Relaxed structures: CaCuF4

One point defect at a time was put into CaCuF4: F vacancy; Ca vacancy; Cu vacancy. The perfect cell has 24 atoms. Its lattice was held, and the atoms relaxed.

CaCuF4 (I4/mcm), spin-polarized, relaxed in PBE (Quantum ESPRESSO):
{"group": "I4/mcm", "cell": {"a": 5.483, "c": 10.417}, "sites": [["Ca", "4a", 0, 0, 0.25], ["Cu", "4d", 0, 0.5, 0], ["F", "16l", 0.1779, 0.3221, 0.1287]]}

A neutral F vacancy in CaCuF4 (I4/mcm), 24-atom cell, spin-polarized, relaxed in PBE (Quantum ESPRESSO):
23
Lattice="-2.7417 -2.7417 -5.2085 -2.7417 -2.7417 5.2085 -5.4833 5.4833 0" pbc="T T T"
F -4.481 -1.74 -3.889
F -6.474 1.751 -3.819
Ca -2.748 -2.739 -2.591
Ca -5.481 -0.006 -2.591
F -4.499 -3.732 -1.37
F -6.473 -1.757 -1.37
F -7.265 0.96 -1.345
F -4.52 1.736 -1.336
F -6.489 3.705 -1.336
F -3.758 -1.017 -1.184
Cu -2.648 0.093 -0.095
Cu -5.472 -2.731 -0.03
Cu -8.228 -0.003 0.036
Cu -5.541 2.684 0.035
F -4.449 -3.65 1.335
F -6.391 -1.708 1.335
F -4.507 1.654 1.342
F -6.571 3.718 1.342
F -7.239 0.986 1.369
Ca -5.577 0.055 2.681
Ca -8.17 2.648 2.681
F -4.411 -1.669 3.528
F -6.491 1.734 3.93

A neutral Ca vacancy in CaCuF4 (I4/mcm), 24-atom cell, spin-polarized, relaxed in PBE (Quantum ESPRESSO):
{"group": "C222", "cell": {"a": 7.755, "b": 10.417, "c": 7.755}, "sites": [["Ca", "2a", 0, 0, 0], ["Ca", "2c", 0, 0.5, 0.5], ["Ca", "2d", 0, 0, 0.5], ["Cu", "4k", 0.25, 0.25, 0.2438], ["Cu", "4k", 0.25, 0.25, 0.7396], ["F", "8l", 0.0631, 0.3572, 0.7215], ["F", "8l", 0.0962, 0.1117, 0.7434], ["F", "8l", 0.2258, 0.1304, 0.0756], ["F", "8l", 0.2385, 0.1241, 0.4161]]}

A neutral Cu vacancy in CaCuF4 (I4/mcm), 24-atom cell, spin-polarized, relaxed in PBE (Quantum ESPRESSO):
{"group": "P2/m", "cell": {"a": 6.493, "b": 7.755, "c": 6.493, "beta": 106.67}, "sites": [["Ca", "2j", 0.5, 0.2321, 0], ["Ca", "2k", 0, 0.2329, 0.5], ["Cu", "1a", 0, 0, 0], ["Cu", "1b", 0, 0.5, 0], ["Cu", "1h", 0.5, 0.5, 0.5], ["F", "2m", 0.2014, 0, 0.5121], ["F", "2m", 0.3555, 0, 0.1337], ["F", "2n", 0.0604, 0.5, 0.3002], ["F", "2n", 0.2958, 0.5, 0.0333], ["F", "4o", 0.1029, 0.1872, 0.8601], ["F", "4o", 0.3839, 0.3336, 0.6342]]}
